Relaxed structures: TiTaMo4

A uniaxial stress strained TiTaMo4 along [001]. Positive strain is tensile. Indices refer to the conventional cell of the ordered crystal (Amm2). The atoms and the rest of the lattice relaxed, so that the only stress is the imposed one.

TiTaMo4 (Amm2), +0.8% uniaxial strain along [001], relaxed in PBE:
{"group": "Amm2", "cell": {"a": 4.47, "b": 3.184, "c": 13.657}, "sites": [["Mo", "2a", 0, 0, 0.667], ["Mo", "2b", 0.5, 0, 0.1688], ["Mo", "2b", 0.5, 0, 0.4974], ["Mo", "2b", 0.5, 0, 0.8343], ["Ta", "2a", 0, 0, 0.0042], ["Ti", "2a", 0, 0, 0.3283]]}

TiTaMo4 (Amm2), +1.6% uniaxial strain along [001], relaxed in PBE:
{"group": "Amm2", "cell": {"a": 4.452, "b": 3.181, "c": 13.765}, "sites": [["Mo", "2a", 0, 0, 0.3331], ["Mo", "2b", 0.5, 0, 0.1657], ["Mo", "2b", 0.5, 0, 0.5026], ["Mo", "2b", 0.5, 0, 0.8312], ["Ta", "2a", 0, 0, 0.9958], ["Ti", "2a", 0, 0, 0.6716]]}

TiTaMo4 (Amm2), +2.4% uniaxial strain along [001], relaxed in PBE:
{"group": "Amm2", "cell": {"a": 4.435, "b": 3.177, "c": 13.873}, "sites": [["Mo", "2a", 0, 0, 0.6668], ["Mo", "2b", 0.5, 0, 0.1688], ["Mo", "2b", 0.5, 0, 0.4974], ["Mo", "2b", 0.5, 0, 0.8343], ["Ta", "2a", 0, 0, 0.0043], ["Ti", "2a", 0, 0, 0.3284]]}

TiTaMo4 (Amm2), +2.4% uniaxial strain along [001], other dimensions held, relaxed in PBE:
{"group": "Amm2", "cell": {"a": 4.489, "b": 3.188, "c": 13.873}, "sites": [["Mo", "2a", 0, 0, 0.6667], ["Mo", "2b", 0.5, 0, 0.1689], ["Mo", "2b", 0.5, 0, 0.4974], ["Mo", "2b", 0.5, 0, 0.8343], ["Ta", "2a", 0, 0, 0.0046], ["Ti", "2a", 0, 0, 0.3282]]}
